Orthorhombic TiWCo6Al4 from first principles

TiWCo6Al4 was built from TiRu3Al2 (Cmmm; itself made from RuAl by substitution) by making a 1 + 1 superlattice of Ti and W (010) planes ({110} on the underlying cubic axes), then replacing Ru by Co.

How was it computed?
The geometry is from r2SCAN (VASP, 450 eV cutoff) under symmetry constraints. Values from PBEsol (VASP) and the machine-learned potential PET-OMat-S follow a separate relaxation.

Computing times, on virtual CPUs of a shared Intel Xeon server
Method | k-points | One run
r2SCAN (VASP) | 11×8×3 | not given
r2SCAN (GPAW) | 11×8×3 | 16 min on 8 CPUs
PBEsol (VASP) | 11×8×3 | not given
PET-OMat-S | n/a | under 1 s on 1 CPU
PBEsol+DMFT (w2dynamics) | 12×8×4 | not given
One run is the wall time to compute the 12-atom cell from scratch, at fixed geometry with those k-points, plus any analysis of its bands, orbitals and charges, which differs between methods. DMFT's k-points and times are for primitive cells, which can have fewer atoms, and one run covers its bands and all the iterations of its loop.

r2SCAN tends to overstate a metal's moments. The spins were started parallel, and another order may lie lower.

Where are the atoms?
data_TiWCo6Al4
_symmetry_space_group_name_H-M 'Pmmm'
_symmetry_Int_Tables_number 47
_cell_length_a 2.887
_cell_length_b 4.115
_cell_length_c 12.247
_cell_angle_alpha 90
_cell_angle_beta 90
_cell_angle_gamma 90
loop_
_atom_site_label
_atom_site_fract_x
_atom_site_fract_y
_atom_site_fract_z
Al1 0 0 0.1703
Al2 0 0.5 0.3339
W1 0 0.5 0
Ti1 0 0 0.5
Co1 0.5 0 0.3358
Co2 0.5 0.5 0.1668
Co3 0.5 0 0
Co4 0.5 0.5 0.5

What does the calculation predict?
Property | Method and value
Formation energy (eV/atom) | r2SCAN gives −0.426, PBEsol gives −0.452, PET-OMat-S gives −0.428
Spin moment per atom (μB) | r2SCAN gives 0.34, PBEsol gives 0.27
Volume per atom (Å³) | r2SCAN gives 12.13, PBEsol gives 11.90, PET-OMat-S gives 12.32
Bulk modulus (GPa) | PET-OMat-S gives 176

It has no band gap in r2SCAN, and the states at the Fermi level are mainly Co d and W d. Dynamical mean-field theory (PBEsol+DMFT in w2dynamics; U = 7.3 eV and J = 0.88 eV on Co d; U = 3.7 eV and J = 0.57 eV on Ti d) describes the paramagnet at 600 K. Such results depend on U and J. The paramagnet is a Fermi liquid. It has a mass enhancement of 1.6 and no large unscreened d moment.

What is known of its stability?
At 0 K, PET-OMat-S finds no imaginary vibration in a supercell of 48 atoms.